Crystal record: Zr3WN4 (Pmm2)

This crystal was modelled from Zr3TaN4 (Pmm2; itself made from ZrN by substitution) by replacing Ta by W.

r2SCAN: meta-GGA DFT (our DFT code), gave the structure
PBEsol: plane-wave DFT (our DFT code), relaxed for itself

Computing times, on virtual CPUs of a shared AMD EPYC server
Method | k-points | One run
r2SCAN (our DFT code) | 12×7×7 | 1.8 min on 1 CPU
PBEsol (our DFT code) | 12×7×7 | 47 s on 1 CPU
TM (VASP) | 12×7×7 | not given
r2SCAN+SOC (our DFT code) | 12×7×7 | 2.6 min on 1 CPU
HSE06 (our DFT code) | 10×6×6 | 86 s on 4 CPUs
One run is the wall time to compute the 8-atom cell from scratch, at fixed geometry with those k-points, plus any analysis of its bands, orbitals and charges, which differs between methods.

The resistivity is only the part that phonons cause in a perfect, ordered crystal, by the Boltzmann equation with harmonic phonons and no thermal expansion. In tests, half of 74 compounds measured 1.1 to 2 times r2SCAN's value, or 1.2 to 2.1 times PBEsol's, in part from their defects. A quarter measured more, carbides often several times as much, and a few about a third less than was computed. Spin-orbit coupling is left out, and can matter with W: in tests with Ta, W, Re, Ir and Pt, leaving it out put the resistivity 4 to 36% low. The mean over directions is the inverse of the mean conductivity, and is near a polycrystal's value.

data_Zr3WN4
_symmetry_space_group_name_H-M 'Pmm2'
_symmetry_Int_Tables_number 25
_cell_length_a 3.073
_cell_length_b 5.584
_cell_length_c 5.331
_cell_angle_alpha 90
_cell_angle_beta 90
_cell_angle_gamma 90
loop_
_atom_site_label
_atom_site_fract_x
_atom_site_fract_y
_atom_site_fract_z
N1 0.5 0.2621 0.9893
N2 0 0.2574 0.5103
Zr1 0 0 0.1676
Zr2 0.5 0.5 0.3338
Zr3 0.5 0 0.666
W1 0 0.5 0.8332

Method | Formation energy (eV/atom) | Volume per atom (Å³) | Resistivity from phonons at 300 K (mean over directions), in μΩ cm | Bulk modulus (GPa)
r2SCAN | −1.445 | 11.44 | 47.5 | n/a
PBEsol | −1.469 | 11.20 | 34.1 | 293

It has no band gap in r2SCAN, and the states at the Fermi level are mainly Zr d. It has none in HSE06 either.

At 0 K, r2SCAN finds no imaginary vibration in a supercell of 128 atoms.